Computed properties of AgGaSTe (Cc)

AgGaSTe was modelled from AgAlSTe (Cc) by replacing Al by Ga.

r2SCAN: meta-GGA DFT (our DFT code), gave the structure
G0W0@r2SCAN: many-body GW (VASP), at the r2SCAN geometry
PBEsol: plane-wave DFT (our DFT code), relaxed for itself

Computing times, on virtual CPUs of a shared AMD EPYC server
Method | k-points | One run
r2SCAN (our DFT code) | 5×5×5 | 2 min on 1 CPU
PBEsol (our DFT code) | 5×5×5 | 76 s on 1 CPU
r2SCAN+D3(BJ)+SOC (our DFT code) | 5×5×5 | 2.1 min on 2 CPUs
DD-r2SCANH (VASP) | 3×3×3 | not given
HSE06 (VASP) | 3×3×3 | not given
G0W0@r2SCAN (VASP) | 3×3×3 | not given
evGW@r2SCAN (VASP) | 2×2×2 | not given
One run is the wall time to compute the 8-atom cell from scratch, at fixed geometry with those k-points, plus any analysis of its bands, orbitals and charges, which differs between methods. One run of DD-r2SCANH (VASP) leaves out the run for its permittivity. Semilocal runs correct the energies, forces and stresses of HSE06 (VASP) for a coarse k-mesh, and a single run's time leaves them out.

The G0W0@r2SCAN gap is rough, as its basis and k-mesh aren't fully converged. Spin-orbit coupling is left out of the properties listed below, though the crystal holds Te. The formation energy's elemental references include the S8 molecule.

The crystal is monoclinic (Cc). Its primitive cell in fractional coordinates:
a, b, c = 6.064, 6.064, 6.909 Å; α, β, γ = 114.35°, 114.35°, 90.22°
Ga 0.6477 0.4272 0.4983
Ga 0.4272 0.6477 0.9983
S 0.7396 0.533 0.2501
S 0.533 0.7396 0.7501
Ag 0.8496 0.1501 0.9986
Ag 0.1501 0.8496 0.4986
Te 0.0288 0.2942 0.7459
Te 0.2942 0.0288 0.2459

Band gap (eV): r2SCAN gives 1.06, G0W0@r2SCAN gives 1.64, PBEsol gives 0.52
Formation energy (eV/atom): r2SCAN gives −0.468, PBEsol gives −0.353
Volume per atom (Å³): r2SCAN gives 25.77, PBEsol gives 25.03
Bulk modulus (GPa): PBEsol gives 58
Harmonic-mean electron mass (m_e): r2SCAN gives 0.125, PBEsol gives 0.079

In r2SCAN the gap is direct; the valence edge is mainly Te p and S p. evGW@r2SCAN tends to overestimate gaps. The self-consistent evGW@r2SCAN in the program VASP gives a band gap of 1.77 eV.

At 0 K, r2SCAN finds no imaginary vibration at the zone centre.